Relaxed structures: MnRuFeAl

One point defect at a time was put into MnRuFeAl: Mn-on-Al antisite; Ru-on-Mn antisite. The perfect cell has 32 atoms. Its lattice was held, and the atoms relaxed.

A neutral Mn-on-Al antisite in MnRuFeAl (R3m), 32-atom cell, spin-polarized, relaxed in PBEsol:
{"group": "R3m", "cell": {"a": 8.158, "c": 19.935}, "sites": [["Al", "3a", 0, 0, 0.7503], ["Al", "9b", 0.0013, 0.5006, 0.7502], ["Al", "9b", 0.0015, 0.5008, 0.2493], ["Fe", "3a", 0, 0, 0.1277], ["Fe", "3a", 0, 0, 0.6254], ["Fe", "9b", 0.0008, 0.5004, 0.1245], ["Fe", "9b", 0.1678, 0.3355, 0.9575], ["Mn", "3a", 0, 0, 0.0004], ["Mn", "3a", 0, 0, 0.2529], ["Mn", "3a", 0, 0, 0.5007], ["Mn", "9b", 0.001, 0.5005, 0.4994], ["Mn", "9b", 0.0023, 0.5011, 0.9996], ["Ru", "3a", 0, 0, 0.3762], ["Ru", "3a", 0, 0, 0.8762], ["Ru", "9b", 0.0042, 0.5021, 0.8755], ["Ru", "9b", 0.1669, 0.3338, 0.7075]]}

A neutral Mn-on-Al antisite in MnRuFeAl (R3m), 32-atom cell, spin-polarized, relaxed in r2SCAN (doubtful):
{"group": "R3m", "cell": {"a": 8.286, "c": 20.772}, "sites": [["Al", "3a", 0, 0, 0.2459], ["Al", "9b", 0.168, 0.336, 0.0847], ["Al", "9b", 0.1682, 0.3363, 0.5818], ["Fe", "3a", 0, 0, 0.3714], ["Fe", "3a", 0, 0, 0.8757], ["Fe", "9b", 0.1672, 0.3345, 0.2116], ["Fe", "9b", 0.1687, 0.3373, 0.7058], ["Mn", "3a", 0, 0, 0.4993], ["Mn", "3a", 0, 0, 0.7507], ["Mn", "3a", 0, 0, 0.9998], ["Mn", "9b", 0.1672, 0.3345, 0.8332], ["Mn", "9b", 0.1687, 0.3374, 0.3372], ["Ru", "3a", 0, 0, 0.1212], ["Ru", "3a", 0, 0, 0.6223], ["Ru", "9b", 0.004, 0.502, 0.1259], ["Ru", "9b", 0.1692, 0.3385, 0.9578]]}

A neutral Ru-on-Mn antisite in MnRuFeAl (R3m), 32-atom cell, spin-polarized, relaxed in PBEsol:
{"group": "R3m", "cell": {"a": 8.158, "c": 19.935}, "sites": [["Al", "3a", 0, 0, 0.25], ["Al", "3a", 0, 0, 0.7502], ["Al", "9b", 0.0011, 0.5006, 0.7498], ["Al", "9b", 0.1671, 0.3342, 0.5836], ["Fe", "3a", 0, 0, 0.1254], ["Fe", "3a", 0, 0, 0.6263], ["Fe", "9b", 0.167, 0.3341, 0.9582], ["Fe", "9b", 0.1678, 0.3356, 0.4578], ["Mn", "3a", 0, 0, 0], ["Mn", "9b", 0.0002, 0.5001, 0.9997], ["Mn", "9b", 0.0002, 0.5001, 0.5], ["Ru", "3a", 0, 0, 0.3737], ["Ru", "3a", 0, 0, 0.5002], ["Ru", "3a", 0, 0, 0.8751], ["Ru", "9b", 0.0039, 0.5019, 0.8754], ["Ru", "9b", 0.1667, 0.3334, 0.7085]]}

A neutral Ru-on-Mn antisite in MnRuFeAl (R3m), 32-atom cell, spin-polarized, relaxed in r2SCAN (doubtful):
{"group": "R3m", "cell": {"a": 8.286, "c": 20.772}, "sites": [["Al", "3a", 0, 0, 0.2481], ["Al", "3a", 0, 0, 0.7523], ["Al", "9b", 0.0019, 0.501, 0.7512], ["Al", "9b", 0.1669, 0.3338, 0.5808], ["Fe", "3a", 0, 0, 0.3727], ["Fe", "3a", 0, 0, 0.8773], ["Fe", "9b", 0.0031, 0.5015, 0.3726], ["Fe", "9b", 0.1669, 0.3338, 0.2106], ["Mn", "3a", 0, 0, 0.002], ["Mn", "9b", 0.0003, 0.5001, 0.5008], ["Mn", "9b", 0.0016, 0.5008, 0.0017], ["Ru", "3a", 0, 0, 0.1232], ["Ru", "3a", 0, 0, 0.4996], ["Ru", "3a", 0, 0, 0.6267], ["Ru", "9b", 0.0003, 0.5001, 0.6248], ["Ru", "9b", 0.1679, 0.3357, 0.4568]]}
